Relaxed structures: Ga2Al3As3Sb2

Biaxial strain was applied to Ga2Al3As3Sb2 in the (001) plane. Positive strain is tensile. Indices refer to the conventional cell of the ordered crystal (Imm2). On the tetragonal axes of the simpler crystal in which Al and Ga aren't told apart, (001) is of the type {001}. The atoms and the rest of the lattice relaxed, so that the only stress is the imposed one.

Ga2Al3As3Sb2 (Imm2), -1.5% biaxial strain in the (001) plane, relaxed in HSE06:
{"group": "Imm2", "cell": {"a": 4.092, "b": 4.095, "c": 29.758}, "sites": [["Al", "2b", 0, 0.5, 0.3968], ["Al", "2b", 0, 0.5, 0.6002], ["Al", "2b", 0, 0.5, 0.9908], ["As", "2a", 0, 0, 0.2559], ["As", "2a", 0, 0, 0.4438], ["As", "2a", 0, 0, 0.8502], ["Ga", "2b", 0, 0.5, 0.2089], ["Ga", "2b", 0, 0.5, 0.803], ["Sb", "2a", 0, 0, 0.0456], ["Sb", "2a", 0, 0, 0.6548]]}

Ga2Al3As3Sb2 (Imm2), -1.5% biaxial strain in the (001) plane, relaxed in PBEsol:
{"group": "Imm2", "cell": {"a": 4.086, "b": 4.09, "c": 29.63}, "sites": [["Al", "2a", 0, 0, 0.3966], ["Al", "2a", 0, 0, 0.6004], ["Al", "2a", 0, 0, 0.9906], ["As", "2b", 0, 0.5, 0.256], ["As", "2b", 0, 0.5, 0.4435], ["As", "2b", 0, 0.5, 0.8498], ["Ga", "2a", 0, 0, 0.2093], ["Ga", "2a", 0, 0, 0.8029], ["Sb", "2b", 0, 0.5, 0.0456], ["Sb", "2b", 0, 0.5, 0.6552]]}

Ga2Al3As3Sb2 (Imm2), -1.5% biaxial strain in the (001) plane, relaxed in r2SCAN:
{"group": "Imm2", "cell": {"a": 4.092, "b": 4.097, "c": 29.692}, "sites": [["Al", "2b", 0, 0.5, 0.3966], ["Al", "2b", 0, 0.5, 0.6004], ["Al", "2b", 0, 0.5, 0.9906], ["As", "2a", 0, 0, 0.2561], ["As", "2a", 0, 0, 0.4435], ["As", "2a", 0, 0, 0.85], ["Ga", "2b", 0, 0.5, 0.2093], ["Ga", "2b", 0, 0.5, 0.803], ["Sb", "2a", 0, 0, 0.0455], ["Sb", "2a", 0, 0, 0.6551]]}

Ga2Al3As3Sb2 (Imm2), +1.5% biaxial strain in the (001) plane, relaxed in HSE06:
{"group": "Imm2", "cell": {"a": 4.217, "b": 4.22, "c": 28.951}, "sites": [["Al", "2a", 0, 0, 0.3968], ["Al", "2a", 0, 0, 0.6001], ["Al", "2a", 0, 0, 0.9905], ["As", "2b", 0, 0.5, 0.2562], ["As", "2b", 0, 0.5, 0.4435], ["As", "2b", 0, 0.5, 0.8505], ["Ga", "2a", 0, 0, 0.2091], ["Ga", "2a", 0, 0, 0.8033], ["Sb", "2b", 0, 0.5, 0.0453], ["Sb", "2b", 0, 0.5, 0.6548]]}

Ga2Al3As3Sb2 (Imm2), +1.5% biaxial strain in the (001) plane, relaxed in PBEsol:
{"group": "Imm2", "cell": {"a": 4.211, "b": 4.214, "c": 28.766}, "sites": [["Al", "2a", 0, 0, 0.3965], ["Al", "2a", 0, 0, 0.6003], ["Al", "2a", 0, 0, 0.9902], ["As", "2b", 0, 0.5, 0.2564], ["As", "2b", 0, 0.5, 0.4432], ["As", "2b", 0, 0.5, 0.8502], ["Ga", "2a", 0, 0, 0.2095], ["Ga", "2a", 0, 0, 0.8033], ["Sb", "2b", 0, 0.5, 0.0452], ["Sb", "2b", 0, 0.5, 0.6553]]}

Ga2Al3As3Sb2 (Imm2), +1.5% biaxial strain in the (001) plane, relaxed in r2SCAN:
{"group": "Imm2", "cell": {"a": 4.217, "b": 4.221, "c": 28.879}, "sites": [["Al", "2b", 0, 0.5, 0.3966], ["Al", "2b", 0, 0.5, 0.6002], ["Al", "2b", 0, 0.5, 0.9902], ["As", "2a", 0, 0, 0.2564], ["As", "2a", 0, 0, 0.4432], ["As", "2a", 0, 0, 0.8503], ["Ga", "2b", 0, 0.5, 0.2094], ["Ga", "2b", 0, 0.5, 0.8033], ["Sb", "2a", 0, 0, 0.0452], ["Sb", "2a", 0, 0, 0.6551]]}

Ga2Al3As3Sb2 (Imm2), +3% biaxial strain in the (001) plane, relaxed in HSE06:
{"group": "Imm2", "cell": {"a": 4.279, "b": 4.282, "c": 28.532}, "sites": [["Al", "2a", 0, 0, 0.3968], ["Al", "2a", 0, 0, 0.6], ["Al", "2a", 0, 0, 0.9903], ["As", "2b", 0, 0.5, 0.2564], ["As", "2b", 0, 0.5, 0.4433], ["As", "2b", 0, 0.5, 0.8506], ["Ga", "2a", 0, 0, 0.2092], ["Ga", "2a", 0, 0, 0.8035], ["Sb", "2b", 0, 0.5, 0.0451], ["Sb", "2b", 0, 0.5, 0.6548]]}

Ga2Al3As3Sb2 (Imm2), +3% biaxial strain in the (001) plane, relaxed in PBEsol:
{"group": "Imm2", "cell": {"a": 4.273, "b": 4.277, "c": 28.31}, "sites": [["Al", "2b", 0, 0.5, 0.3965], ["Al", "2b", 0, 0.5, 0.6002], ["Al", "2b", 0, 0.5, 0.9899], ["As", "2a", 0, 0, 0.2566], ["As", "2a", 0, 0, 0.443], ["As", "2a", 0, 0, 0.8504], ["Ga", "2b", 0, 0.5, 0.2097], ["Ga", "2b", 0, 0.5, 0.8035], ["Sb", "2a", 0, 0, 0.045], ["Sb", "2a", 0, 0, 0.6553]]}

Ga2Al3As3Sb2 (Imm2), +3% biaxial strain in the (001) plane, relaxed in r2SCAN:
{"group": "Imm2", "cell": {"a": 4.279, "b": 4.284, "c": 28.456}, "sites": [["Al", "2b", 0, 0.5, 0.3965], ["Al", "2b", 0, 0.5, 0.6002], ["Al", "2b", 0, 0.5, 0.99], ["As", "2a", 0, 0, 0.2566], ["As", "2a", 0, 0, 0.443], ["As", "2a", 0, 0, 0.8505], ["Ga", "2b", 0, 0.5, 0.2095], ["Ga", "2b", 0, 0.5, 0.8035], ["Sb", "2a", 0, 0, 0.0451], ["Sb", "2a", 0, 0, 0.6551]]}

Ga2Al3As3Sb2 (Imm2), +3% biaxial strain in the (001) plane, other dimensions held, relaxed in HSE06:
{"group": "Imm2", "cell": {"a": 4.279, "b": 4.282, "c": 29.359}, "sites": [["Al", "2a", 0, 0, 0.3969], ["Al", "2a", 0, 0, 0.6], ["Al", "2a", 0, 0, 0.9907], ["As", "2b", 0, 0.5, 0.2561], ["As", "2b", 0, 0.5, 0.4437], ["As", "2b", 0, 0.5, 0.8505], ["Ga", "2a", 0, 0, 0.2088], ["Ga", "2a", 0, 0, 0.8033], ["Sb", "2b", 0, 0.5, 0.0453], ["Sb", "2b", 0, 0.5, 0.6546]]}

Ga2Al3As3Sb2 (Imm2), +3% biaxial strain in the (001) plane, other dimensions held, relaxed in PBEsol:
{"group": "Imm2", "cell": {"a": 4.273, "b": 4.277, "c": 29.205}, "sites": [["Al", "2b", 0, 0.5, 0.3967], ["Al", "2b", 0, 0.5, 0.6002], ["Al", "2b", 0, 0.5, 0.9904], ["As", "2a", 0, 0, 0.2563], ["As", "2a", 0, 0, 0.4434], ["As", "2a", 0, 0, 0.8502], ["Ga", "2b", 0, 0.5, 0.2092], ["Ga", "2b", 0, 0.5, 0.8032], ["Sb", "2a", 0, 0, 0.0453], ["Sb", "2a", 0, 0, 0.6551]]}

Ga2Al3As3Sb2 (Imm2), +3% biaxial strain in the (001) plane, other dimensions held, relaxed in r2SCAN:
{"group": "Imm2", "cell": {"a": 4.279, "b": 4.284, "c": 29.291}, "sites": [["Al", "2a", 0, 0, 0.3967], ["Al", "2a", 0, 0, 0.6002], ["Al", "2a", 0, 0, 0.9904], ["As", "2b", 0, 0.5, 0.2563], ["As", "2b", 0, 0.5, 0.4434], ["As", "2b", 0, 0.5, 0.8504], ["Ga", "2a", 0, 0, 0.2091], ["Ga", "2a", 0, 0, 0.8033], ["Sb", "2b", 0, 0.5, 0.0453], ["Sb", "2b", 0, 0.5, 0.655]]}
